Relaxed structures: RuFe3Si4

Biaxial strain was applied to RuFe3Si4 in the (0001) plane. Positive strain is tensile. Indices refer to the conventional cell of the ordered crystal (R3). On the cubic axes of the simpler crystal in which Fe and Ru aren't told apart, (0001) is of the type {111}. The atoms and the rest of the lattice relaxed, so that the only stress is the imposed one.

RuFe3Si4 (R3), relaxed in PBEsol (Quantum ESPRESSO):
{"group": "R3", "cell": {"a": 6.337, "c": 7.786}, "sites": [["Fe", "9b", 0.0145, 0.7588, 0.6212], ["Ru", "3a", 0, 0, 0.1341], ["Si", "3a", 0, 0, 0.8328], ["Si", "9b", 0.1075, 0.401, 0.0565]]}

RuFe3Si4 (R3), -1% biaxial strain in the (0001) plane, relaxed in PBEsol (Quantum ESPRESSO):
{"group": "R3", "cell": {"a": 6.274, "c": 7.837}, "sites": [["Fe", "9b", 0.0159, 0.7599, 0.6208], ["Ru", "3a", 0, 0, 0.1343], ["Si", "3a", 0, 0, 0.8337], ["Si", "9b", 0.1079, 0.402, 0.0566]]}

RuFe3Si4 (R3), -0.5% biaxial strain in the (0001) plane, relaxed in PBEsol (Quantum ESPRESSO):
{"group": "R3", "cell": {"a": 6.305, "c": 7.811}, "sites": [["Fe", "9b", 0.0152, 0.7594, 0.621], ["Ru", "3a", 0, 0, 0.1342], ["Si", "3a", 0, 0, 0.8333], ["Si", "9b", 0.1077, 0.4015, 0.0565]]}

RuFe3Si4 (R3), +0.5% biaxial strain in the (0001) plane, relaxed in PBEsol (Quantum ESPRESSO):
{"group": "R3", "cell": {"a": 6.369, "c": 7.762}, "sites": [["Fe", "9b", 0.0916, 0.6805, 0.0453], ["Ru", "3a", 0, 0, 0.8659], ["Si", "3a", 0, 0, 0.1676], ["Si", "9b", 0.0401, 0.2662, 0.6102]]}

RuFe3Si4 (R3), +1% biaxial strain in the (0001) plane, relaxed in PBEsol (Quantum ESPRESSO):
{"group": "R3", "cell": {"a": 6.401, "c": 7.739}, "sites": [["Fe", "9b", 0.0911, 0.6799, 0.0451], ["Ru", "3a", 0, 0, 0.866], ["Si", "3a", 0, 0, 0.1681], ["Si", "9b", 0.0404, 0.2667, 0.6102]]}

RuFe3Si4 (R3), +1% biaxial strain in the (0001) plane, other dimensions held, relaxed in PBEsol (Quantum ESPRESSO):
{"group": "R3", "cell": {"a": 6.401, "c": 7.786}, "sites": [["Fe", "9b", 0.0912, 0.6794, 0.045], ["Ru", "3a", 0, 0, 0.8664], ["Si", "3a", 0, 0, 0.1679], ["Si", "9b", 0.0407, 0.2664, 0.6102]]}
